WHfO4 (Pmn21)

WHfO4 was derived from WTiO4 (Pmn21; itself made from TiO2 by substitution) by replacing Ti by Hf.

Method
The DFT code relaxed the cell in PBE, with the DFT code's soft PAW datasets, plane waves to 420 eV, Gaussian smearing of 0.1 eV. A copy was also relaxed with the machine-learned potential CHGNet 0.3.0 and r2SCAN.

Computing times, on virtual CPUs of a shared Intel Xeon (Granite Rapids) server
Method | k-points | One run
PBE | 11×4×7 | 2.6 min on 2 CPUs
r2SCAN | 11×4×7 | 2 min on 2 CPUs
HSE03 | 6×2×4 | 5.3 min on 2 CPUs
CHGNet 0.3.0 | n/a | under 1 s on 1 CPU
One run is the wall time to compute the 12-atom cell from scratch, at fixed geometry with those k-points, plus any analysis of its bands, orbitals and charges, which differs between methods.

The density of states is a broadened average over interpolated bands, and can be 20% or more from the value at the Fermi level itself. A review of the runs doubts the density of states, as the average over energy may be far from the value at the Fermi level itself, and can even change the other way.

Properties
Property | Method and value
Formation energy (eV/atom) | PBE gives −2.505, r2SCAN gives −2.738
Volume per atom (Å³) | PBE gives 12.19, CHGNet 0.3.0 gives 12.62, r2SCAN gives 11.93
Density of states within 0.4 eV of E_F (states/eV per atom) | PBE gives 0.35, r2SCAN gives 0.34

It has no band gap in PBE, and the states at the Fermi level are mainly W d.

Stability
At 0 K, CHGNet 0.3.0 finds it unstable, with imaginary vibration at the zone centre (down to 254i cm⁻¹).

Structure
Orthorhombic, Pmn21 (No. 31), with a = 3.035 Å, b = 9.821 Å, c = 4.910 Å
O 2a (0, 0.474, 0.190), 2a (0, 0.778, 0.802), 2a (0, 0.269, 0.793), 2a (0, 0.979, 0.219)
Hf 2a (0, 0.628, 0.495)
W 2a (0, 0.121, 0.501)